Relaxed structures: Nb5W2

One point defect at a time was put into Nb5W2: Nb vacancy (site 1 of 3); Nb vacancy (site 2 of 3); W vacancy. The perfect cell has 35 atoms. Its lattice was held, and the atoms relaxed.

A neutral Nb vacancy (site 1 of 3) in Nb5W2 (I4/mmm), 35-atom cell, relaxed in r2SCAN:
{"group": "I4/m", "cell": {"a": 7.247, "c": 23.036}, "sites": [["Nb", "4e", 0, 0, 0.1479], ["Nb", "4e", 0, 0, 0.4266], ["Nb", "8h", 0.0915, 0.7006, 0.5], ["Nb", "16i", 0.0939, 0.7086, 0.0709], ["Nb", "16i", 0.1028, 0.6998, 0.3547], ["W", "4e", 0, 0, 0.2838], ["W", "16i", 0.0999, 0.699, 0.2166]]}

A neutral Nb vacancy (site 1 of 3) in Nb5W2 (I4/mmm), 35-atom cell, relaxed in PBEsol:
{"group": "I4/m", "cell": {"a": 7.198, "c": 22.794}, "sites": [["Nb", "4e", 0, 0, 0.1471], ["Nb", "4e", 0, 0, 0.4268], ["Nb", "8h", 0.0942, 0.7003, 0.5], ["Nb", "16i", 0.0946, 0.7071, 0.0708], ["Nb", "16i", 0.1027, 0.6997, 0.355], ["W", "4e", 0, 0, 0.284], ["W", "16i", 0.1, 0.6992, 0.2162]]}

A neutral Nb vacancy (site 2 of 3) in Nb5W2 (I4/mmm), 35-atom cell, relaxed in r2SCAN (doubtful: the result may have an error that comes from the set-up or the analysis):
{"group": "I4", "cell": {"a": 7.247, "c": 23.036}, "sites": [["Nb", "2a", 0, 0, 0.0276], ["Nb", "2a", 0, 0, 0.173], ["Nb", "2a", 0, 0, 0.6028], ["Nb", "2a", 0, 0, 0.7467], ["Nb", "8c", 0.0933, 0.7083, 0.5252], ["Nb", "8c", 0.0969, 0.7002, 0.9536], ["Nb", "8c", 0.1003, 0.6994, 0.2467], ["Nb", "8c", 0.1004, 0.6984, 0.6724], ["Nb", "8c", 0.1021, 0.7, 0.0991], ["W", "2a", 0, 0, 0.3186], ["W", "2a", 0, 0, 0.8836], ["W", "8c", 0.0984, 0.7031, 0.384], ["W", "8c", 0.1009, 0.6987, 0.8174]]}

A neutral Nb vacancy (site 2 of 3) in Nb5W2 (I4/mmm), 35-atom cell, relaxed in PBEsol (doubtful: the result may have an error that comes from the set-up or the analysis):
{"group": "I4", "cell": {"a": 7.198, "c": 22.794}, "sites": [["Nb", "2a", 0, 0, 0.0279], ["Nb", "2a", 0, 0, 0.1729], ["Nb", "2a", 0, 0, 0.6019], ["Nb", "2a", 0, 0, 0.7462], ["Nb", "8c", 0.0939, 0.7065, 0.5255], ["Nb", "8c", 0.0976, 0.7, 0.9541], ["Nb", "8c", 0.1003, 0.6995, 0.2462], ["Nb", "8c", 0.1004, 0.6987, 0.6721], ["Nb", "8c", 0.1023, 0.6998, 0.0993], ["W", "2a", 0, 0, 0.3181], ["W", "2a", 0, 0, 0.884], ["W", "8c", 0.0985, 0.7029, 0.3843], ["W", "8c", 0.1005, 0.6988, 0.8171]]}

A neutral W vacancy in Nb5W2 (I4/mmm), 35-atom cell, relaxed in r2SCAN (doubtful: the result may have an error that comes from the set-up or the analysis):
{"group": "I4", "cell": {"a": 7.247, "c": 23.036}, "sites": [["Nb", "2a", 0, 0, 0.0271], ["Nb", "2a", 0, 0, 0.1699], ["Nb", "2a", 0, 0, 0.4519], ["Nb", "2a", 0, 0, 0.5999], ["Nb", "2a", 0, 0, 0.7455], ["Nb", "8c", 0.0963, 0.7069, 0.2481], ["Nb", "8c", 0.1001, 0.6994, 0.5263], ["Nb", "8c", 0.1008, 0.6981, 0.1004], ["Nb", "8c", 0.1013, 0.6989, 0.9536], ["Nb", "8c", 0.1014, 0.6995, 0.6736], ["W", "2a", 0, 0, 0.8838], ["W", "8c", 0.0969, 0.7009, 0.8172], ["W", "8c", 0.0996, 0.7022, 0.3821]]}

A neutral W vacancy in Nb5W2 (I4/mmm), 35-atom cell, relaxed in PBEsol (doubtful: the result may have an error that comes from the set-up or the analysis):
{"group": "I4", "cell": {"a": 7.198, "c": 22.794}, "sites": [["Nb", "2a", 0, 0, 0.0273], ["Nb", "2a", 0, 0, 0.1705], ["Nb", "2a", 0, 0, 0.4524], ["Nb", "2a", 0, 0, 0.5996], ["Nb", "2a", 0, 0, 0.7449], ["Nb", "8c", 0.0965, 0.7065, 0.2477], ["Nb", "8c", 0.1002, 0.6996, 0.5265], ["Nb", "8c", 0.1009, 0.6988, 0.954], ["Nb", "8c", 0.101, 0.6985, 0.1006], ["Nb", "8c", 0.101, 0.6994, 0.6733], ["W", "2a", 0, 0, 0.884], ["W", "8c", 0.0967, 0.7008, 0.8168], ["W", "8c", 0.0995, 0.7024, 0.3824]]}
